Relaxed structures: BiFe2AlO6

In BiFe2AlO6, one Bi atom in 4 was replaced by Ti or Pb. All runs used one cell of 40 atoms, in which the atoms and the lattice relaxed.

Ti substituting for Bi in BiFe2AlO6 (R3), 1 in 4, spin-polarized, relaxed in PBE:
{"group": "R3", "cell": {"a": 10.408, "c": 14.087}, "sites": [["Al", "3a", 0, 0, 0.5161], ["Al", "9b", 0.1641, 0.337, 0.8468], ["Bi", "9b", 0.1649, 0.3354, 0.3297], ["Fe", "3a", 0, 0, 0.2126], ["Fe", "3a", 0, 0, 0.7272], ["Fe", "9b", 0.0053, 0.5053, 0.7262], ["Fe", "9b", 0.1699, 0.8275, 0.5474], ["O", "9b", 0.0012, 0.6752, 0.7932], ["O", "9b", 0.0017, 0.1719, 0.7851], ["O", "9b", 0.0086, 0.8393, 0.9517], ["O", "9b", 0.0176, 0.308, 0.9385], ["O", "9b", 0.037, 0.8799, 0.6082], ["O", "9b", 0.1578, 0.0053, 0.1147], ["O", "9b", 0.1682, 0.4979, 0.1187], ["O", "9b", 0.1886, 0.1428, 0.2744], ["Ti", "3a", 0, 0, 0.0087]]}

Pb substituting for Bi in BiFe2AlO6 (R3), 1 in 4, spin-polarized, relaxed in PBE:
{"group": "R3", "cell": {"a": 10.452, "c": 14.253}, "sites": [["Al", "3a", 0, 0, 0.5187], ["Al", "9b", 0.1646, 0.8268, 0.8528], ["Bi", "9b", 0.0052, 0.5084, 0.9973], ["Fe", "3a", 0, 0, 0.1939], ["Fe", "3a", 0, 0, 0.729], ["Fe", "9b", 0.0003, 0.4971, 0.2158], ["Fe", "9b", 0.0107, 0.503, 0.7305], ["O", "9b", 0.0021, 0.671, 0.455], ["O", "9b", 0.0027, 0.1687, 0.794], ["O", "9b", 0.016, 0.7812, 0.9475], ["O", "9b", 0.0217, 0.3081, 0.9463], ["O", "9b", 0.0352, 0.8825, 0.6103], ["O", "9b", 0.1609, 0.1315, 0.262], ["O", "9b", 0.1643, 0.0078, 0.1195], ["O", "9b", 0.1663, 0.499, 0.12], ["Pb", "3a", 0, 0, 0.9729]]}
